Relaxed structures: CdF2

Biaxial strain was applied to CdF2 in the (111) plane. Positive strain is tensile. The atoms and the rest of the lattice relaxed, so that the only stress is the imposed one.

CdF2 (Fm-3m), +0.8% biaxial strain in the (111) plane, relaxed in PBE (VASP):
{"group": "R-3m", "cell": {"a": 3.914, "c": 9.408}, "sites": [["Cd", "3a", 0, 0, 0], ["F", "6c", 0, 0, 0.2506]]}

CdF2 (Fm-3m), +1.6% biaxial strain in the (111) plane, relaxed in PBE (VASP):
{"group": "R-3m", "cell": {"a": 3.945, "c": 9.31}, "sites": [["Cd", "3a", 0, 0, 0], ["F", "6c", 0, 0, 0.2511]]}

CdF2 (Fm-3m), +2.4% biaxial strain in the (111) plane, relaxed in PBE (VASP):
{"group": "R-3m", "cell": {"a": 3.976, "c": 9.219}, "sites": [["Cd", "3a", 0, 0, 0], ["F", "6c", 0, 0, 0.2517]]}

CdF2 (Fm-3m), +2.4% biaxial strain in the (111) plane, other dimensions held, relaxed in PBE (VASP):
{"group": "R-3m", "cell": {"a": 3.976, "c": 9.511}, "sites": [["Cd", "3a", 0, 0, 0], ["F", "6c", 0, 0, 0.2503]]}
